Triclinic Sc4Si3GeO14 from first principles

Sc4Si3GeO14 was modelled from Y2Si2O7 (P21/c) by replacing Y by Sc, then replacing 25% of the Si by Ge in an ordered pattern.

Method
r2SCAN: meta-GGA DFT (VASP), gave the structure
HSE06: hybrid DFT (VASP), at the r2SCAN geometry

Computing times, on virtual CPUs of a shared Intel Xeon server
Method | k-points | One run
r2SCAN (VASP) | 5×2×4 | not given
r2SCAN (GPAW) | 5×2×4 | 19 min on 8 CPUs
mBJ (VASP) | 5×2×4 | not given
M05-2X (VASP) | 3×1×2 | not given
HSE06 (VASP) | 3×1×2 | not given
One run is the wall time to compute the 22-atom cell from scratch, at fixed geometry with those k-points, plus any analysis of its bands, orbitals and charges, which differs between methods.

Properties
Property | Method and value
Band gap (eV) | r2SCAN gives 5.14, HSE06 gives 6.56
Formation energy (eV/atom) | r2SCAN gives −3.297
Volume per atom (Å³) | r2SCAN gives 11.69
Harmonic-mean electron mass (m_e) | r2SCAN gives 2.713

In r2SCAN the gap is indirect; the valence edge is mainly O p; the conduction edge is mainly Sc d. HLE16 in the program VASP disagrees on the harmonic-mean electron mass, giving 4.493 m_e. M05-2X typically makes a semiconductor's gap 2.1 eV too wide. The hybrid M05-2X in the program VASP disagrees on the band gap, giving 10.13 eV.

Stability
At 0 K, the machine-learned potential SevenNet-0 finds no imaginary vibration at the zone centre. Its r2SCAN energy of mixing from Sc2Si2O7 and Sc2Ge2O7 in the P21/c structure is +4 meV/atom.

Structure
The crystal is triclinic (P1). Its primitive cell in fractional coordinates:
a, b, c = 4.749, 10.246, 5.32 Å; α, β, γ = 90°, 96.63°, 89.89°
O 0.9988 0.4988 0.502
O 0.9886 0.9982 0.0063
O 0.127 0.7069 0.7692
O 0.8784 0.2929 0.2244
O 0.8566 0.2178 0.7204
O 0.1263 0.789 0.2703
O 0.3045 0.0426 0.6033
O 0.7045 0.9501 0.3851
O 0.7011 0.5485 0.8783
O 0.3022 0.4547 0.127
O 0.3958 0.1922 0.0521
O 0.6185 0.8113 0.9603
O 0.6232 0.6864 0.4562
O 0.3719 0.3101 0.5464
Ge 0.1376 0.1189 0.841
Si 0.8603 0.8819 0.1586
Si 0.8636 0.6145 0.6536
Si 0.1381 0.3851 0.3474
Sc 0.3954 0.6531 0.0924
Sc 0.6037 0.3514 0.9089
Sc 0.604 0.1517 0.4052
Sc 0.3999 0.8438 0.5916